BaMoSb2 (I4/mmm)

BaMoSb2 was modelled from BaCrSb2 (I4/mmm; itself made from BaMnSb2 by substitution) by replacing Cr by Mo.

How was it computed?
We optimised the atoms and lattice with plane-wave PBEsol in our DFT code, keeping the symmetry. We then ran r2SCAN (VASP) on the result. For comparison we relaxed it with the machine-learned potential MACE-MPA-0.

Computing times, on virtual CPUs of a shared Intel Xeon (Granite Rapids) server
Method | k-points | One run
PBEsol (our DFT code) | 8×8×8 | 50 s on 1 CPU
r2SCAN (VASP) | 8×8×8 | not given
MACE-MPA-0 | n/a | under 1 s on 1 CPU
One run is the wall time to compute the 8-atom cell from scratch, at fixed geometry with those k-points, plus any analysis of its bands, orbitals and charges, which differs between methods.

A machine-learned potential finds that this structure, once disturbed, distorts and gains at least 29 meV per atom. The density of states is a broadened average over interpolated bands, and can be 20% or more from the value at the Fermi level itself. In a related crystal, the density of states at E_F still moved on a denser k-mesh.

What does the calculation predict?
Property | Method and value
Formation energy (eV/atom) | PBEsol gives −0.378, MACE-MPA-0 gives −0.279
Volume per atom (Å³) | PBEsol gives 27.89, MACE-MPA-0 gives 29.05
Density of states at E_F (states/eV per atom) | PBEsol gives 0.56, r2SCAN gives 0.42

It has no band gap in PBEsol, and the states at the Fermi level are mainly Mo d.

What is known of its stability?
At 0 K, MACE-MPA-0 finds it unstable, with imaginary vibration at the zone centre (down to 126i cm⁻¹).

Where are the atoms?
The crystal is tetragonal (I4/mmm). Its primitive cell in JSON:
{"lattice_angstrom": [[0.0, 0.0, -4.194], [0.0, -4.194, 0.0], [-12.6832, 2.097, -2.097]], "species": ["Mo", "Mo", "Sb", "Sb", "Sb", "Sb", "Ba", "Ba"], "fractional": [[0.25, 0.25, 0.5], [0.75, 0.75, 0.5], [0.6798, 0.3202, 0.6404], [0.3202, 0.6798, 0.3596], [0.0, 0.5, 0.0], [0.5, 0.0, 0.0], [0.8893, 0.1107, 0.2214], [0.1107, 0.8893, 0.7786]]}